Crystal record: Na3AsS3 (R3c)

This crystal was built from Ag3AsS3 (R3c) by replacing Ag by Na.

We optimised the atoms and lattice with plane-wave PBEsol in Quantum ESPRESSO, keeping the symmetry. We then ran the hybrid PBE0 (VASP) on the result. For comparison we relaxed it with the machine-learned potential PET-MAD-S 1.6.

Computing times, on virtual CPUs of a shared server
Method | k-points | One run
PBEsol (Quantum ESPRESSO) | 4×4×4 | 1.9 min on 8 CPUs
PBE0 (VASP) | 2×2×2 | not given
PET-MAD-S 1.6 | n/a | under 1 s on 1 CPU
One run is the wall time to compute the 14-atom cell from scratch, at fixed geometry with those k-points, plus any analysis of its bands, orbitals and charges, which differs between methods.

The PBE0 k-mesh misses a band edge, which was reached by a step of 0.23 eV along the PBEsol bands. The formation energy's elemental references include the S8 molecule.

Property | Method and value
Band gap (eV) | PBEsol gives 2.09, PBE0 gives 3.80
Formation energy (eV/atom) | PBEsol gives −0.850, PET-MAD-S 1.6 gives −1.032
Volume per atom (Å³) | PBEsol gives 21.65, PET-MAD-S 1.6 gives 22.05
Bulk modulus (GPa) | PET-MAD-S 1.6 gives 25

In PBEsol the gap is indirect; the valence edge is mainly S p; the conduction edge is mainly S p and As p.

At 0 K, PET-MAD-S 1.6 finds no imaginary vibration at the zone centre.

data_Na3AsS3
_symmetry_space_group_name_H-M 'R3c'
_symmetry_Int_Tables_number 161
_cell_length_a 11.358
_cell_length_b 11.358
_cell_length_c 8.139
_cell_angle_alpha 90
_cell_angle_beta 90
_cell_angle_gamma 120
loop_
_atom_site_label
_atom_site_fract_x
_atom_site_fract_y
_atom_site_fract_z
S1 0.2004 0.045 0.0113
As1 0 0 0.1302
Na1 0.0642 0.4563 0.0181